Computed properties of La4PO4Cl (C2/m)

La4PO4Cl was built from Y4AsO4Cl (C2/m; itself made from Tb2O2Se by substitution) by replacing As by P, then replacing Y by La.

PBE: plane-wave DFT (VASP), gave the structure
SevenNet-0: machine-learned potential, relaxed for itself

Computing times, on virtual CPUs of a shared server
Method | k-points | One run
PBE (VASP) | 7×7×4 | 3.6 min on 6 CPUs
SevenNet-0 | n/a | under 1 s on 1 CPU
One run is the wall time to compute the 10-atom cell from scratch, at fixed geometry with those k-points, plus any analysis of its bands, orbitals and charges, which differs between methods.

A machine-learned potential finds that this structure, once disturbed, distorts and gains at least 21 meV per atom. The formation energy's elemental references include orthorhombic P.

The crystal is monoclinic (C2/m). Its primitive cell in POSCAR format:
La4PO4Cl
1.0
6.9439 -2.0147 -0.3811
6.9439 2.0147 -0.3811
-2.944 0 7.5908
O Cl P La
4 1 1 4
Direct
0.2672 0.2672 0.3822
0.7596 0.7596 0.1253
0.2404 0.2404 0.8747
0.7328 0.7328 0.6178
0 0 0.5
0 0 0
0.3541 0.3541 0.1831
0.6597 0.6597 0.2945
0.3403 0.3403 0.7055
0.6459 0.6459 0.8169

At 0 K, SevenNet-0 finds a vibration that is very soft or unstable.

Band gap (eV): PBE gives 0.97
Formation energy (eV/atom): PBE gives −2.958, SevenNet-0 gives −2.978
Volume per atom (Å³): PBE gives 20.79, SevenNet-0 gives 20.56
Bulk modulus (GPa): SevenNet-0 gives 49
Harmonic-mean electron mass (m_e): PBE gives 0.734

In PBE the gap is nearly direct; the valence edge is mainly P p.